Crystal record: Th3Se3H3I2Br (Cm)

This crystal was built from ThSeHBr (R3m) by replacing 66.7% of the Br by I in an ordered pattern.

How was it computed?
We optimised the atoms and lattice with plane-wave r2SCAN+D3(BJ), keeping the symmetry. For comparison we relaxed it with the hybrid HSE06+D3(BJ) and rVV10.

Computing times, on virtual CPUs of a shared AMD EPYC server
Method | k-points | One run
r2SCAN+D3(BJ) | 5×5×4 | 2.6 min on 1 CPU
rVV10 | 5×5×4 | 1.7 min on 1 CPU
r2SCAN+rVV10 | 5×5×4 | 56 s on 2 CPUs
HSE06+D3(BJ) | 2×2×2 | 65 s on 1 CPU
One run is the wall time to compute the 12-atom cell from scratch, at fixed geometry with those k-points, plus any analysis of its bands, orbitals and charges, which differs between methods. Semilocal runs correct the energies, forces and stresses of HSE06+D3(BJ) for a coarse k-mesh, and a single run's time leaves them out.

Spin-orbit coupling is left out of the properties listed below, though the crystal holds I and Th. The formation energy's elemental references include the Br2 molecule and the I2 molecule. HSE06+D3(BJ): In tests on layered crystals, this functional made a layer's own lattice about 1% too small, and put the layers about 3% too close. The HSE06+D3(BJ) k-mesh is coarse, which can put its gap about 0.05 eV off.

Where are the atoms?
The crystal is monoclinic (Cm). Its primitive cell in extended XYZ format, in Å:
12
Lattice="-7.061 0 -0.0069 -3.5305 6.1147 -0.0035 2.3469 0 -7.1408" pbc="T T T"
H -1.188 2.038 -0.115
H -4.702 4.085 -0.115
H -8.233 6.106 -0.119
Se -0.007 0.003 -5.398
Se -3.543 2.038 -5.37
Se -7.068 4.073 -5.405
I -2.351 4.077 -2.22
I -5.882 6.114 -2.223
Br -5.883 2.038 -1.973
Th -4.707 0.012 -7.094
Th -1.198 2.038 -7.091
Th -4.707 4.065 -7.094

What does the calculation predict?
Method | Band gap (eV) | Formation energy (eV/atom) | Volume per atom (Å³) | Bulk modulus (GPa)
r2SCAN+D3(BJ) | 2.98 | −1.616 | 25.70 | n/a
HSE06+D3(BJ) | 3.51 | n/a | 24.07 | 40
rVV10 | 2.50 | −1.448 | 26.02 | 34

In r2SCAN+D3(BJ) the gap is indirect; the valence edge is mainly Se p; the conduction edge is mainly Th f and Th d.

What is known of its stability?
At 0 K, r2SCAN+D3(BJ) finds no imaginary vibration at the zone centre.